Trigonal HfSi2C3 from first principles

HfSi2C3 was built from GeSi2C3 (P3m1; itself made from C by substitution) by replacing Ge by Hf.

Structure relaxed by PBE in the program VASP. Relaxed separately: the machine-learned potential SevenNet-l3i5, LAK (VASP) and PBEsol (GPAW).

Computing times, on virtual CPUs of a shared server
Method | k-points | One run
PBE (VASP) | 15×15×5 | not given
PBEsol (GPAW) | 15×15×5 | 2.1 min on 2 CPUs
LAK (VASP) | 15×15×5 | not given
SevenNet-l3i5 | n/a | under 1 s on 1 CPU
One run is the wall time to compute the 6-atom cell from scratch, at fixed geometry with those k-points, plus any analysis of its bands, orbitals and charges, which differs between methods.

A machine-learned potential finds that this structure, once disturbed, distorts and gains at least 90 meV per atom. The density of states is a broadened average over interpolated bands, and can be 20% or more from the value at the Fermi level itself. The formation energy's elemental references include diamond-cubic C.

The crystal is trigonal, P3m1 (No. 156), with a = 3.216 Å, c = 8.630 Å. Its sites are C 1a (0, 0, 0.055), 1b (1/3, 2/3, 0.532), 1a (0, 0, 0.238); Si 1c (2/3, 1/3, 0.969), 1b (1/3, 2/3, 0.315); Hf 1c (2/3, 1/3, 0.641).

At 0 K, SevenNet-l3i5 finds it unstable against strain. In PBE it is unstable against its elements.

Property | Method and value
Formation energy (eV/atom) | PBE gives 0.157, SevenNet-l3i5 gives 0.183, LAK gives 0.159, PBEsol gives 0.201
Volume per atom (Å³) | PBE gives 12.88, SevenNet-l3i5 gives 12.89, LAK gives 12.95, PBEsol gives 12.68
Density of states at E_F (states/eV per atom) | PBE gives 0.27, LAK gives 0.14, PBEsol gives 0.29

It has no band gap in PBE, and the states at the Fermi level are mainly Hf d and C p.